Relaxed structures: CrBO3

One point defect at a time was put into CrBO3: Cr-on-B antisite; Cr vacancy; O interstitial. The perfect cell has 40 atoms. Its lattice was held, and the atoms relaxed.

A neutral Cr-on-B antisite in CrBO3 (R-3c), 40-atom cell, spin-polarized, relaxed in PBEsol (VASP):
{"group": "R3", "cell": {"a": 9.144, "c": 14.16}, "sites": [["B", "3a", 0, 0, 0.2472], ["B", "9b", 0.0028, 0.505, 0.7519], ["B", "9b", 0.1659, 0.3351, 0.5869], ["Cr", "3a", 0, 0, 0.0001], ["Cr", "3a", 0, 0, 0.4966], ["Cr", "3a", 0, 0, 0.6913], ["Cr", "9b", 0.0022, 0.498, 0.4999], ["Cr", "9b", 0.013, 0.5026, 0.0034], ["O", "9b", 0.0004, 0.3482, 0.2516], ["O", "9b", 0.014, 0.6793, 0.0867], ["O", "9b", 0.017, 0.8391, 0.5918], ["O", "9b", 0.0176, 0.1816, 0.0842], ["O", "9b", 0.1519, 0.1496, 0.2491], ["O", "9b", 0.1645, 0.6821, 0.5858], ["O", "9b", 0.1665, 0.4871, 0.4209], ["O", "9b", 0.1739, 0.4849, 0.0846]]}

A neutral Cr vacancy in CrBO3 (R-3c), 40-atom cell, spin-polarized, relaxed in PBEsol (VASP):
{"group": "R-3", "cell": {"a": 9.144, "c": 14.16}, "sites": [["B", "6c", 0, 0, 0.2483], ["B", "18f", 0.0017, 0.4973, 0.7521], ["Cr", "3b", 0, 0, 0.5], ["Cr", "9d", 0, 0.5, 0.5], ["Cr", "9e", 0, 0.5, 0], ["O", "18f", 0.0014, 0.1523, 0.7493], ["O", "18f", 0.0037, 0.6507, 0.7471], ["O", "18f", 0.0119, 0.1898, 0.097], ["O", "18f", 0.0133, 0.8356, 0.5843]]}

A neutral O interstitial in CrBO3 (R-3c), 40-atom cell, spin-polarized, relaxed in PBEsol (VASP):
41
Lattice="4.5722 2.6397 -4.7198 0 5.2795 4.7198 4.5722 -2.6397 4.7198" pbc="T T T"
Cr 2.284 1.313 -2.309
O 5.234 3.834 -1.253
O 5.256 1.426 -1.195
B 4.562 2.626 -1.195
O 3.18 2.648 -1.138
Cr 4.572 7.861 -0.026
Cr 2.265 3.902 0.152
O 6.113 2.453 0.999
O 1.605 0.055 1.147
B 6.846 1.275 1.074
O 8.237 1.282 1.065
O 6.178 0.072 1.156
B 2.324 1.223 1.164
O 3.696 1.262 1.182
O 1.637 2.413 1.165
O 5.966 5.23 1.172
O 3.889 4.051 1.264
B 4.59 5.253 1.255
O 3.937 6.476 1.33
Cr 6.858 6.573 2.339
Cr 4.597 2.595 2.354
O 7.391 2.794 2.782
O 5.247 -1.228 3.545
O 3.195 -0.001 3.482
B 4.578 -0.017 3.525
O 5.303 1.161 3.546
O 2.986 2.746 3.504
O 0.889 3.892 3.503
B 2.272 3.93 3.523
O 5.437 3.947 3.538
B 6.826 3.986 3.524
O 7.553 5.169 3.511
O 2.949 5.137 3.567
O 7.575 2.9 4.267
Cr 2.267 1.303 4.638
Cr 4.568 5.251 4.709
O 3.905 1.427 5.75
B 4.561 2.628 5.884
O 3.873 3.82 5.884
O 5.93 2.596 6.018
Cr 4.606 -0.026 6.897
